Relaxed structures: LaAlO3

The crystal structure of LaAlO3 was changed from R-3c to I4/mcm, Pm-3m or Imma. The composition was held, and the atoms and the lattice relaxed within each structure's symmetry.

LaAlO3 (R-3c), relaxed in PBE+D3 (CP2K):
{"group": "R-3c", "cell": {"a": 5.388, "c": 13.132}, "sites": [["Al", "6b", 0, 0, 0], ["La", "6a", 0, 0, 0.25], ["O", "18e", 0, 0.4643, 0.25]]}

LaAlO3 (I4/mcm), relaxed in PBE+D3 (CP2K):
{"group": "I4/mcm", "cell": {"a": 5.366, "c": 7.639}, "sites": [["Al", "4c", 0, 0, 0], ["La", "4b", 0, 0.5, 0.25], ["O", "4a", 0, 0, 0.25], ["O", "8h", 0.2199, 0.2801, 0]]}

LaAlO3 (Pm-3m), unstable to distortion according to a learned potential, relaxed in PBE+D3 (CP2K):
{"group": "Pm-3m", "cell": {"a": 3.796}, "sites": [["Al", "1a", 0, 0, 0], ["La", "1b", 0.5, 0.5, 0.5], ["O", "3d", 0, 0, 0.5]]}

LaAlO3 (Imma), relaxed in PBE+D3 (CP2K):
{"group": "Imma", "cell": {"a": 5.373, "b": 7.591, "c": 5.396}, "sites": [["Al", "4b", 0, 0, 0.5], ["La", "4e", 0, 0.25, 0.9987], ["O", "4e", 0, 0.25, 0.4576], ["O", "8g", 0.25, 0.0218, 0.75]]}
